Relaxed structures: Mg17Tl6Al6

One point defect at a time was put into Mg17Tl6Al6: Mg vacancy (site 2 of 9); Mg vacancy (site 7 of 9); Tl vacancy (next to 1 Al, 9 Mg and 2 Tl). The perfect cell has 29 atoms. Its lattice was held, and the atoms relaxed.

Mg17Tl6Al6 (C2), relaxed in LDA (VASP):
{"group": "C2", "cell": {"a": 15.033, "b": 10.678, "c": 10.674, "beta": 134.63}, "sites": [["Al", "4c", 0.087, 0.7199, 0.9957], ["Al", "4c", 0.1021, 0.8956, 0.8261], ["Al", "4c", 0.2184, 0.5939, 0.6145], ["Mg", "2a", 0, 0.9966, 0], ["Mg", "4c", 0.0366, 0.6452, 0.6818], ["Mg", "4c", 0.0501, 0.3598, 0.4075], ["Mg", "4c", 0.139, 0.5527, 0.2767], ["Mg", "4c", 0.1399, 0.8511, 0.6059], ["Mg", "4c", 0.1442, 0.4633, 0.9987], ["Mg", "4c", 0.147, 0.1391, 0.6991], ["Mg", "4c", 0.16, 0.8293, 0.3347], ["Mg", "4c", 0.1801, 0.1724, 0.0156], ["Tl", "4c", 0.0852, 0.0787, 0.3805], ["Tl", "4c", 0.1005, 0.2907, 0.1959], ["Tl", "4c", 0.2117, 0.41, 0.7959]]}

A neutral Mg vacancy (site 2 of 9) in Mg17Tl6Al6 (C2), 29-atom cell, relaxed in LDA (VASP):
28
Lattice="7.5165 -5.3392 -0.0088 7.5165 5.3392 -0.0088 -0.0087 -5.3392 7.596" pbc="T T T"
Al 8.828 -2.353 0.035
Mg 9.664 0.461 0.006
Al 10.304 -4.3 1.355
Tl 7.475 2.27 1.447
Tl 4.722 -4.416 1.518
Mg 7.525 -0.564 2.077
Mg 10.577 -1.562 2.274
Mg 4.478 -1.489 2.27
Mg 7.615 -3.599 2.439
Al 6.208 -6.354 2.941
Tl 9.142 -6.241 3.014
Mg 12.61 -3.758 2.995
Mg 9.839 1.491 3.087
Mg 5.219 -3.83 4.464
Mg 9.97 -3.743 4.544
Al 8.927 -0.997 4.595
Tl 5.967 -0.807 4.669
Mg 7.434 -8.884 5.145
Mg 4.548 -6.849 5.169
Mg 10.705 -6.812 5.469
Mg 7.527 -5.893 5.515
Tl 7.568 -3.07 6.048
Tl 2.788 -4.357 6.06
Al 12.179 -4.169 6.241
Mg 10.026 -1.746 7.47
Al 6.149 -7.619 7.556
Mg 5.326 -4.801 7.585
Mg 7.116 -0.273 7.577

A neutral Mg vacancy (site 7 of 9) in Mg17Tl6Al6 (C2), 29-atom cell, relaxed in LDA (VASP):
28
Lattice="7.5165 -5.3392 -0.0088 7.5165 5.3392 -0.0088 -0.0087 -5.3392 7.596" pbc="T T T"
Mg 12.531 -1.759 0.074
Al 2.834 1.109 1.258
Tl 4.819 -4.286 1.508
Mg 7.562 -0.255 1.952
Mg 10.459 -1.512 2.318
Mg 4.591 -1.367 2.298
Mg 7.718 -3.322 2.514
Tl 5.318 1.726 2.647
Tl 1.587 -0.96 2.712
Al 6.34 -6.257 2.814
Mg 9.831 1.539 2.916
Mg 5.33 -3.881 4.475
Mg 10.046 -3.824 4.508
Al 8.873 -1.164 4.612
Tl 6.094 -1.037 4.781
Mg 14.938 -3.499 4.876
Mg 12.199 -1.585 5.035
Mg 3.1 -1.508 5.203
Mg 7.618 -5.744 5.457
Tl 2.785 -4.418 5.89
Al 12.334 -4.269 6.184
Tl 7.639 -3.066 6.944
Mg 2.771 -7.163 7.431
Mg 5.301 -4.942 7.44
Al 8.913 -7.68 7.514
Al 6.244 -7.637 7.476
Mg 9.864 -4.974 7.507
Mg 0.097 -5.282 7.563

A neutral Tl vacancy (next to 1 Al, 9 Mg and 2 Tl) in Mg17Tl6Al6 (C2), 29-atom cell, relaxed in LDA (VASP):
28
Lattice="7.5165 -5.3392 -0.0088 7.5165 5.3392 -0.0088 -0.0087 -5.3392 7.596" pbc="T T T"
Mg 12.394 -1.825 0.111
Al 10.294 -4.252 1.333
Tl 4.778 -4.353 1.546
Mg 7.499 -0.326 1.949
Mg 4.493 -1.458 2.287
Mg 10.414 -1.557 2.392
Mg 7.63 -3.394 2.535
Tl 1.478 -0.991 2.756
Al 6.216 -6.407 2.857
Mg 9.76 1.499 2.948
Mg 5.14 1.594 2.869
Mg 5.277 -3.854 4.545
Mg 9.888 -3.783 4.604
Al 8.793 -1.113 4.656
Tl 6.019 -0.986 4.723
Mg 14.913 -3.443 4.944
Mg 12.106 -1.567 5.098
Mg 10.543 -6.82 5.209
Mg 7.531 -5.717 5.53
Tl 2.728 -4.389 5.943
Al 12.249 -4.27 6.149
Tl 7.514 -3.082 7.252
Mg 10.174 -1.828 7.431
Al 6.168 -7.691 7.499
Mg 5.196 -4.987 7.534
Mg 7.515 -10.642 7.563
Al 8.849 -7.699 7.568
Mg 9.824 -4.997 7.552
